Relaxed structures: W2Se3Te

Biaxial strain was applied to a sheet of W2Se3Te in its plane. Positive strain is tensile. Only the atoms relaxed in the strained cells.

A sheet of W2Se3Te, relaxed in PBE (GPAW):
6
Lattice="5.8339 0 0 0 3.3748 0 0 0 16.5768" pbc="T T F"
Se 0.98 1.687 6.508
Se 3.885 0 6.551
W 1.921 0 8.186
W 4.887 1.687 8.183
Se 0.974 1.687 9.847
Te 3.888 0 10.075

A sheet of W2Se3Te, relaxed in r2SCAN+SOC (VASP):
6
Lattice="5.841 0 0 0 3.3784 0 0 0 16.5768" pbc="T T F"
Se 0.981 1.689 6.523
Se 3.89 0 6.57
W 1.922 0 8.184
W 4.894 1.689 8.184
Se 0.976 1.689 9.828
Te 3.892 0 10.061

A sheet of W2Se3Te, +0.8% biaxial strain in its plane, relaxed in PBE (GPAW):
6
Lattice="5.8807 0 0 0 3.4019 0 0 0 16.5768" pbc="T T F"
Se 0.988 1.701 6.517
Se 3.916 0 6.563
W 1.934 0 8.186
W 4.928 1.701 8.183
Se 0.982 1.701 9.838
Te 3.919 0 10.063

A sheet of W2Se3Te, +0.8% biaxial strain in its plane, relaxed in r2SCAN+SOC (VASP):
6
Lattice="5.8875 0 0 0 3.4054 0 0 0 16.5768" pbc="T T F"
Se 0.989 1.703 6.531
Se 3.921 0 6.581
W 1.935 0 8.185
W 4.936 1.703 8.184
Se 0.983 1.703 9.82
Te 3.923 0 10.05

A sheet of W2Se3Te, +1.6% biaxial strain in its plane, relaxed in PBE (GPAW):
6
Lattice="5.9274 0 0 0 3.4289 0 0 0 16.5768" pbc="T T F"
Se 0.997 1.714 6.526
Se 3.947 0 6.574
W 1.948 0 8.186
W 4.97 1.714 8.184
Se 0.99 1.714 9.829
Te 3.95 0 10.051

A sheet of W2Se3Te, +1.6% biaxial strain in its plane, relaxed in r2SCAN+SOC (VASP):
6
Lattice="5.9343 0 0 0 3.4324 0 0 0 16.5768" pbc="T T F"
Se 0.997 1.716 6.539
Se 3.952 0 6.592
W 1.948 0 8.185
W 4.977 1.716 8.184
Se 0.991 1.716 9.812
Te 3.954 0 10.039

A sheet of W2Se3Te, +3.2% biaxial strain in its plane, relaxed in PBE (GPAW):
6
Lattice="6.0207 0 0 0 3.4829 0 0 0 16.5768" pbc="T T F"
Se 1.013 1.741 6.542
Se 4.008 0 6.596
W 1.974 0 8.187
W 5.052 1.741 8.184
Se 1.006 1.741 9.813
Te 4.012 0 10.029

A sheet of W2Se3Te, +3.2% biaxial strain in its plane, relaxed in r2SCAN+SOC (VASP):
6
Lattice="6.0277 0 0 0 3.4864 0 0 0 16.5768" pbc="T T F"
Se 4.013 0 6.613
Se 1.014 1.743 6.554
W 1.974 0 8.185
W 5.06 1.743 8.185
Se 1.007 1.743 9.796
Te 4.017 0 10.017
